Relaxed structures: Ge2SeTe

Sheets with different numbers of (0001) layers were taken from layered Ge2SeTe, stacked as in the bulk. Indices refer to the conventional cell of the ordered crystal (R3m). Each sheet stands free in vacuum, and its atoms and in-plane lattice relaxed.

Ge2SeTe (R3m), relaxed in rev-vdW-DF2 (VASP):
{"group": "R3m", "cell": {"a": 3.987, "c": 23.397}, "sites": [["Ge", "3a", 0, 0, 0.0001], ["Ge", "3a", 0, 0, 0.8332], ["Se", "3a", 0, 0, 0.6112], ["Te", "3a", 0, 0, 0.4321]]}

A sheet of Ge2SeTe (R3m), 1 layer, relaxed in rev-vdW-DF2 (VASP):
4
Lattice="3.9148 0 0 -1.9574 3.3903 0 0 0 18.191" pbc="T T F"
Se 0 2.26 6.42
Ge 0 0 7.715
Te 1.957 1.13 10.195
Ge 0 2.26 11.768

A sheet of Ge2SeTe (R3m), 2 layers, relaxed in rev-vdW-DF2 (VASP):
8
Lattice="3.9262 0 0 -1.9631 3.4002 0 0 0 25.9798" pbc="T T F"
Se 0 2.267 6.248
Ge 0 0 7.543
Te 1.963 1.133 9.987
Ge 0 2.267 11.564
Se 1.963 1.133 14.407
Ge 0 2.267 15.718
Te 0 0 18.155
Ge 1.963 1.133 19.727

A sheet of Ge2SeTe (R3m), 3 layers, relaxed in rev-vdW-DF2 (VASP):
12
Lattice="3.9371 0 0 -1.9686 3.4096 0 0 0 33.7686" pbc="T T F"
Se 0 2.273 6.177
Ge 0 0 7.476
Te 1.969 1.137 9.909
Ge 0 2.273 11.488
Se 1.969 1.137 14.24
Ge 0 2.273 15.552
Te 0 0 17.939
Ge 1.969 1.137 19.524
Se 0 0 22.267
Ge 1.969 1.137 23.579
Te 0 2.273 26.017
Ge 0 0 27.588
